Er4Ni5Ge6 (Cmc21)

The starting structure is that of Er4Zn5Ge6 (Cmc21), with Zn replaced by Ni.

Method
VASP relaxed the atoms and the lattice in PBE, with PBE PAW potentials (Ni_pv, Ge_d, Er_3), a 520 eV cutoff, Gaussian smearing of 0.1 eV and 7×7×2 k-points along the computed cell's own vectors. The spins are collinear and spin–orbit coupling is left out, so no moment has an orbital part. An atom's moment is the part within a sphere round it, so the atoms' moments needn't add up to the cell's.

Computing times, on virtual CPUs of a shared Intel Xeon server
Method | k-points | Work | Runs | Total CPU time
PBE (VASP) | 7×7×2 | 1 cell of 30 atoms, relaxed | 6 | 38 h
A total includes any relaxation, mostly from another method's geometry, and further runs for band edges, spin states, other properties or references, whose cells and meshes can differ.

The 4f electrons of Er are frozen in the core, as in Er³⁺, so no computed moment includes theirs. By Hund's rules the free ion has 9 μB, from spin and orbit together, and a crystal's field can lower that. The PBE formation energy is against the pure elements, each relaxed by the same method, and has no fitted corrections. In a test on known compounds, such values lay typically 0.05 eV per atom from measured enthalpies, and over 0.18 in one case of ten. It doesn't show whether the crystal is stable against other compounds.

Results
Property | Method and value
Net spin moment of the 30-atom cell, without the 4f electrons of Er | PBE gives 0.00 μB
Formation energy | PBE gives −0.601 eV/atom
Volume | PBE gives 17.84 Å³ per atom

In PBE the state given has no atom with a moment of 0.1 μB or more, and no gap or one of under 0.1 eV. Its spins started with sizes of 1.5 μB on Ni. The crystal was first relaxed from a start with parallel spins, and two other patterns of signs were then tried at that geometry. Both ended with much the same moments as the first. An order that wasn't tried may lie lower. The relaxation kept the symmetry of the atoms and their starting spins. Any distortions of under 0.02 Å were then averaged out.

Structure
The crystal is orthorhombic, Cmc21 (No. 36), with a = 4.038 Å, b = 18.108 Å, c = 14.642 Å. These and the sites are of the conventional cell, and the computed one has 30 atoms.

Element | Site | Position | Spin moment in PBE, without the 4f electrons of Er (μB)
Ni | 4a | 0, 0.6536, 0.0002 | 0.00
Ni | 4a | 0, 0.3018, 0.1390 | 0.00
Ni | 4a | 0, 0.6420, 0.2737 | 0.00
Ni | 4a | 0, 0.1424, 0.1359 | 0.00
Ni | 4a | 0, 0.4362, 0.0810 | 0.00
Ge | 4a | 0, 0.2220, 0.0129 | 0.00
Ge | 4a | 0, 0.4240, 0.3664 | 0.00
Ge | 4a | 0, 0.2152, 0.2636 | 0.00
Ge | 4a | 0, 0.5618, 0.4047 | 0.00
Ge | 4a | 0, 0.5713, 0.1330 | 0.00
Ge | 4a | 0, 0.1181, 0.6419 | 0.00
Er | 4a | 0, 0.0141, 0.2615 | 0.00
Er | 4a | 0, 0.1826, 0.8216 | 0.00
Er | 4a | 0, 0.1710, 0.4546 | 0.00
Er | 4a | 0, 0.0276, 0.0014 | 0.00